Relaxed structures: CsKNa2S2

In CsKNa2S2, every S atom was replaced by Se or Te. Each began in the structure of CsKNa2S2, and the atoms and the lattice relaxed within its symmetry.

CsKNa2S2 (P4mm), relaxed in HSE06 (VASP):
{"group": "P4mm", "cell": {"a": 4.708, "c": 7.713}, "sites": [["Cs", "1a", 0, 0, 0.9977], ["K", "1b", 0.5, 0.5, 0.3001], ["Na", "2c", 0, 0.5, 0.6419], ["S", "1a", 0, 0, 0.4385], ["S", "1b", 0.5, 0.5, 0.843]]}

CsKNa2S2 (P4mm), relaxed in MS0 (VASP):
{"group": "P4mm", "cell": {"a": 4.706, "c": 7.659}, "sites": [["Cs", "1a", 0, 0, 0.9976], ["K", "1b", 0.5, 0.5, 0.3001], ["Na", "2c", 0, 0.5, 0.642], ["S", "1a", 0, 0, 0.4409], ["S", "1b", 0.5, 0.5, 0.8405]]}

CsKNa2Se2 (P4mm), relaxed in MS0 (VASP):
{"group": "P4mm", "cell": {"a": 4.893, "c": 7.977}, "sites": [["Cs", "1a", 0, 0, 0.997], ["K", "1b", 0.5, 0.5, 0.3051], ["Na", "2c", 0, 0.5, 0.6389], ["Se", "1a", 0, 0, 0.4392], ["Se", "1b", 0.5, 0.5, 0.844]]}

CsKNa2Te2 (P4mm), relaxed in HSE06 (VASP):
{"group": "P4mm", "cell": {"a": 5.203, "c": 8.472}, "sites": [["Cs", "1a", 0, 0, 0.9904], ["K", "1b", 0.5, 0.5, 0.3022], ["Na", "2c", 0, 0.5, 0.6427], ["Te", "1a", 0, 0, 0.4324], ["Te", "1b", 0.5, 0.5, 0.8527]]}

CsKNa2Te2 (P4mm), relaxed in MS0 (VASP):
{"group": "P4mm", "cell": {"a": 5.183, "c": 8.543}, "sites": [["Cs", "1a", 0, 0, 0.9921], ["K", "1b", 0.5, 0.5, 0.3027], ["Na", "2c", 0, 0.5, 0.6425], ["Te", "1a", 0, 0, 0.4328], ["Te", "1b", 0.5, 0.5, 0.8506]]}

CsKNa2Se2 (P4mm), held on the lattice of CsKNa2S2, relaxed in HSE06 (VASP):
{"group": "P4mm", "cell": {"a": 4.707, "c": 7.713}, "sites": [["Cs", "1a", 0, 0, 0.9972], ["K", "1b", 0.5, 0.5, 0.2954], ["Na", "2c", 0, 0.5, 0.6425], ["Se", "1a", 0, 0, 0.4333], ["Se", "1b", 0.5, 0.5, 0.8524]]}

CsKNa2Se2 (P4mm), held on the lattice of CsKNa2S2, relaxed in MS0 (VASP):
{"group": "P4mm", "cell": {"a": 4.707, "c": 7.661}, "sites": [["Cs", "1a", 0, 0, 0.9973], ["K", "1b", 0.5, 0.5, 0.2959], ["Na", "2c", 0, 0.5, 0.6423], ["Se", "1a", 0, 0, 0.4353], ["Se", "1b", 0.5, 0.5, 0.85]]}
